Relaxed structures: Zr2NbIn

Films of Zr2NbIn with (110) faces were cut to different thicknesses. Each has the bulk's composition, and bare surfaces. The in-plane lattice was held at the bulk's, and all atoms relaxed.

Zr2NbIn (P4/mmm), relaxed in r2SCAN+D3(BJ):
{"group": "P4/mmm", "cell": {"a": 3.534, "c": 6.706}, "sites": [["In", "1d", 0.5, 0.5, 0.5], ["Nb", "1c", 0.5, 0.5, 0], ["Zr", "2g", 0, 0, 0.2342]]}

The (110) surface of Zr2NbIn (P4/mmm), 5.0 Å film, relaxed in r2SCAN:
8
Lattice="6.7622 0 0 0 5.0233 0 0 0 15.4867" pbc="T T F"
In 3.381 0 6.387
Zr 1.59 2.512 6.512
Zr 5.172 2.512 6.512
Nb 0 0 6.735
Nb 0 2.512 8.751
Zr 1.59 0 8.975
Zr 5.172 0 8.975
In 3.381 2.512 9.1

The (110) surface of Zr2NbIn (P4/mmm), 5.0 Å film, relaxed in PBEsol:
8
Lattice="6.652 0 0 0 4.9733 0 0 0 15.4867" pbc="T T F"
In 3.326 0 6.39
Zr 1.57 2.487 6.524
Zr 5.082 2.487 6.524
Nb 0 0 6.741
Nb 0 2.487 8.746
Zr 1.57 0 8.962
Zr 5.082 0 8.962
In 3.326 2.487 9.097

The (110) surface of Zr2NbIn (P4/mmm), 5.0 Å film, relaxed in r2SCAN+D3(BJ):
8
Lattice="6.7048 0 0 0 4.9982 0 0 0 15.4867" pbc="T T F"
In 3.352 0 6.369
Zr 1.586 2.499 6.507
Zr 5.118 2.499 6.507
Nb 0 0 6.728
Nb 0 2.499 8.759
Zr 1.586 0 8.979
Zr 5.118 0 8.979
In 3.352 2.499 9.118

The (110) surface of Zr2NbIn (P4/mmm), 7.5 Å film, relaxed in r2SCAN:
12
Lattice="6.7622 0 0 0 5.0233 0 0 0 17.9734" pbc="T T F"
In 3.381 0 6.357
Zr 1.552 2.512 6.503
Zr 5.21 2.512 6.503
Nb 0 0 6.656
Zr 1.59 0 8.987
Zr 5.172 0 8.987
Nb 0 2.512 8.987
In 3.381 2.512 8.987
Nb 0 0 11.317
Zr 1.552 2.512 11.47
Zr 5.21 2.512 11.47
In 3.381 0 11.617

The (110) surface of Zr2NbIn (P4/mmm), 7.5 Å film, relaxed in PBEsol:
12
Lattice="6.652 0 0 0 4.9733 0 0 0 17.9734" pbc="T T F"
In 3.326 0 6.343
Zr 1.533 2.487 6.529
Zr 5.119 2.487 6.529
Nb 0 0 6.69
Zr 1.577 0 8.987
Zr 5.075 0 8.987
Nb 0 2.487 8.987
In 3.326 2.487 8.987
Nb 0 0 11.283
Zr 1.533 2.487 11.445
Zr 5.119 2.487 11.445
In 3.326 0 11.63

The (110) surface of Zr2NbIn (P4/mmm), 7.5 Å film, relaxed in r2SCAN+D3(BJ):
12
Lattice="6.7048 0 0 0 4.9982 0 0 0 17.9734" pbc="T T F"
In 3.352 0 6.344
Zr 1.549 2.499 6.497
Zr 5.156 2.499 6.497
Nb 0 0 6.657
Zr 1.585 0 8.987
Zr 5.12 0 8.987
Nb 0 2.499 8.987
In 3.352 2.499 8.987
Nb 0 0 11.316
Zr 1.549 2.499 11.476
Zr 5.156 2.499 11.476
In 3.352 0 11.63

The (110) surface of Zr2NbIn (P4/mmm), 9.9 Å film, relaxed in r2SCAN:
16
Lattice="6.7622 0 0 0 5.0233 0 0 0 20.46" pbc="T T F"
In 3.381 0 6.332
Zr 1.568 2.512 6.516
Zr 5.195 2.512 6.516
Nb 0 0 6.648
Zr 1.596 0 8.975
Zr 5.166 0 8.975
Nb 0 2.512 8.975
In 3.381 2.512 8.985
Nb 0 0 11.485
In 3.381 0 11.475
Zr 1.596 2.512 11.485
Zr 5.166 2.512 11.485
Nb 0 2.512 13.813
Zr 1.568 0 13.944
Zr 5.195 0 13.944
In 3.381 2.512 14.128

The (110) surface of Zr2NbIn (P4/mmm), 9.9 Å film, relaxed in PBEsol:
16
Lattice="6.652 0 0 0 4.9733 0 0 0 20.46" pbc="T T F"
In 3.326 0 6.375
Zr 1.539 2.487 6.538
Zr 5.112 2.487 6.538
Nb 0 0 6.704
Zr 1.574 0 8.993
Zr 5.078 0 8.993
Nb 0 2.487 8.988
In 3.326 2.487 8.975
Nb 0 0 11.473
In 3.326 0 11.485
Zr 1.574 2.487 11.467
Zr 5.078 2.487 11.467
Nb 0 2.487 13.756
Zr 1.539 0 13.922
Zr 5.112 0 13.922
In 3.326 2.487 14.085

The (110) surface of Zr2NbIn (P4/mmm), 9.9 Å film, relaxed in r2SCAN+D3(BJ):
16
Lattice="6.7048 0 0 0 4.9982 0 0 0 20.46" pbc="T T F"
In 3.352 0 6.332
Zr 1.561 2.499 6.514
Zr 5.144 2.499 6.514
Nb 0 0 6.649
Zr 1.588 0 8.978
Zr 5.117 0 8.978
Nb 0 2.499 8.981
In 3.352 2.499 8.984
Nb 0 0 11.479
In 3.352 0 11.476
Zr 1.588 2.499 11.482
Zr 5.117 2.499 11.482
Nb 0 2.499 13.811
Zr 1.561 0 13.946
Zr 5.144 0 13.946
In 3.352 2.499 14.128

The (110) surface of Zr2NbIn (P4/mmm), 12.4 Å film, relaxed in r2SCAN:
20
Lattice="6.7622 0 0 0 5.0233 0 0 0 22.9467" pbc="T T F"
In 3.381 0 6.352
Zr 1.54 2.512 6.484
Zr 5.222 2.512 6.484
Nb 0 0 6.627
Nb 0 2.512 8.947
In 3.381 2.512 8.947
Zr 1.588 0 8.977
Zr 5.174 0 8.977
Nb 0 0 11.473
In 3.381 0 11.473
Zr 1.582 2.512 11.473
Zr 5.18 2.512 11.473
Zr 1.588 0 13.969
Zr 5.174 0 13.969
Nb 0 2.512 14
In 3.381 2.512 14
Nb 0 0 16.319
Zr 1.54 2.512 16.463
Zr 5.222 2.512 16.463
In 3.381 0 16.595

The (110) surface of Zr2NbIn (P4/mmm), 12.4 Å film, relaxed in PBEsol:
20
Lattice="6.652 0 0 0 4.9733 0 0 0 22.9467" pbc="T T F"
In 3.326 0 6.388
Zr 1.52 2.487 6.527
Zr 5.132 2.487 6.527
Nb 0 0 6.698
Zr 1.568 0 9.001
Zr 5.084 0 9.001
Nb 0 2.487 8.975
In 3.326 2.487 8.965
Nb 0 0 11.473
In 3.326 0 11.473
Zr 1.555 2.487 11.473
Zr 5.097 2.487 11.473
Zr 1.568 0 13.946
Zr 5.084 0 13.946
Nb 0 2.487 13.972
In 3.326 2.487 13.982
Nb 0 0 16.248
Zr 1.52 2.487 16.42
Zr 5.132 2.487 16.42
In 3.326 0 16.558

The (110) surface of Zr2NbIn (P4/mmm), 12.4 Å film, relaxed in r2SCAN+D3(BJ):
20
Lattice="6.7048 0 0 0 4.9982 0 0 0 22.9467" pbc="T T F"
In 3.352 0 6.354
Zr 1.535 2.499 6.487
Zr 5.17 2.499 6.487
Nb 0 0 6.634
Zr 1.58 0 8.984
Zr 5.125 0 8.984
Nb 0 2.499 8.957
In 3.352 2.499 8.953
Nb 0 0 11.473
In 3.352 0 11.473
Zr 1.574 2.499 11.473
Zr 5.131 2.499 11.473
Zr 1.58 0 13.963
Zr 5.125 0 13.963
Nb 0 2.499 13.989
In 3.352 2.499 13.994
Nb 0 0 16.313
Zr 1.535 2.499 16.46
Zr 5.17 2.499 16.46
In 3.352 0 16.593
